Relaxed structures: RbLuO2

One point defect at a time was put into RbLuO2: O vacancy; Lu vacancy; H interstitial. The perfect cell has 28 atoms. Its lattice was held, and the atoms relaxed.

RbLuO2 (R-3m), relaxed in r2SCAN (VASP):
{"group": "R-3m", "cell": {"a": 3.41, "c": 19.477}, "sites": [["Lu", "3b", 0, 0, 0.5], ["O", "6c", 0, 0, 0.2248], ["Rb", "3a", 0, 0, 0]]}

A neutral O vacancy in RbLuO2 (R-3m), 28-atom cell, relaxed in r2SCAN (VASP):
{"group": "R3", "cell": {"a": 9.023, "c": 19.477}, "sites": [["Lu", "3a", 0, 0, 0.9291], ["Lu", "9b", 0.0452, 0.8084, 0.5949], ["Lu", "9b", 0.1382, 0.4227, 0.9295], ["O", "3a", 0, 0, 0.6539], ["O", "9b", 0.0461, 0.8107, 0.8713], ["O", "9b", 0.0481, 0.8131, 0.3183], ["O", "9b", 0.1425, 0.4313, 0.2041], ["O", "9b", 0.1434, 0.4276, 0.6538], ["Rb", "3a", 0, 0, 0.4279], ["Rb", "9b", 0.0487, 0.804, 0.0935], ["Rb", "9b", 0.1413, 0.4297, 0.4296]]}

A neutral O vacancy in RbLuO2 (R-3m), 28-atom cell, relaxed in PBE (VASP):
{"group": "R3", "cell": {"a": 9.112, "c": 19.634}, "sites": [["Lu", "3a", 0, 0, 0.929], ["Lu", "9b", 0.0446, 0.8081, 0.5949], ["Lu", "9b", 0.1371, 0.4214, 0.9297], ["O", "3a", 0, 0, 0.6538], ["O", "9b", 0.046, 0.8108, 0.8715], ["O", "9b", 0.048, 0.8137, 0.3177], ["O", "9b", 0.1425, 0.4317, 0.2043], ["O", "9b", 0.1432, 0.4275, 0.6536], ["Rb", "3a", 0, 0, 0.4276], ["Rb", "9b", 0.0483, 0.8042, 0.0938], ["Rb", "9b", 0.1413, 0.4296, 0.4297]]}

A neutral Lu vacancy in RbLuO2 (R-3m), 28-atom cell, spin-polarized, relaxed in r2SCAN (VASP):
{"group": "R-3", "cell": {"a": 9.023, "c": 19.477}, "sites": [["Lu", "18f", 0.0464, 0.8082, 0.6668], ["O", "6c", 0, 0, 0.2765], ["O", "18f", 0.0441, 0.8075, 0.3917], ["O", "18f", 0.0558, 0.6096, 0.6027], ["Rb", "3b", 0, 0, 0.5], ["Rb", "18f", 0.0546, 0.8222, 0.1605]]}

A neutral Lu vacancy in RbLuO2 (R-3m), 28-atom cell, spin-polarized, relaxed in PBE (VASP):
{"group": "R-3", "cell": {"a": 9.112, "c": 19.634}, "sites": [["Lu", "18f", 0.0476, 0.807, 0.6667], ["O", "6c", 0, 0, 0.2778], ["O", "18f", 0.0426, 0.8062, 0.3917], ["O", "18f", 0.0525, 0.6088, 0.6027], ["Rb", "3b", 0, 0, 0.5], ["Rb", "18f", 0.0542, 0.823, 0.1599]]}

A neutral H interstitial in RbLuO2 (R-3m), 28-atom cell, spin-polarized, relaxed in r2SCAN (VASP):
{"group": "R3", "cell": {"a": 9.023, "c": 19.477}, "sites": [["H", "3a", 0, 0, 0.2773], ["Lu", "3a", 0, 0, 0.4954], ["Lu", "9b", 0.0485, 0.8023, 0.1652], ["Lu", "9b", 0.1418, 0.43, 0.5012], ["O", "3a", 0, 0, 0.224], ["O", "3a", 0, 0, 0.7762], ["O", "9b", 0.0462, 0.8081, 0.8923], ["O", "9b", 0.0505, 0.8064, 0.442], ["O", "9b", 0.1455, 0.4307, 0.2231], ["O", "9b", 0.1456, 0.4303, 0.7776], ["Rb", "3a", 0, 0, 0.0014], ["Rb", "9b", 0.0397, 0.8057, 0.6657], ["Rb", "9b", 0.1225, 0.4055, 0.003]]}

A neutral H interstitial in RbLuO2 (R-3m), 28-atom cell, spin-polarized, relaxed in PBE (VASP):
{"group": "R3", "cell": {"a": 9.112, "c": 19.634}, "sites": [["H", "3a", 0, 0, 0.2752], ["Lu", "3a", 0, 0, 0.4965], ["Lu", "9b", 0.0487, 0.8012, 0.1648], ["Lu", "9b", 0.1415, 0.4303, 0.5014], ["O", "3a", 0, 0, 0.2232], ["O", "3a", 0, 0, 0.7766], ["O", "9b", 0.0462, 0.8079, 0.8922], ["O", "9b", 0.0504, 0.807, 0.4423], ["O", "9b", 0.1453, 0.4302, 0.7777], ["O", "9b", 0.1454, 0.4302, 0.2231], ["Rb", "3a", 0, 0, 0.0013], ["Rb", "9b", 0.0403, 0.8061, 0.6656], ["Rb", "9b", 0.1241, 0.4074, 0.0035]]}
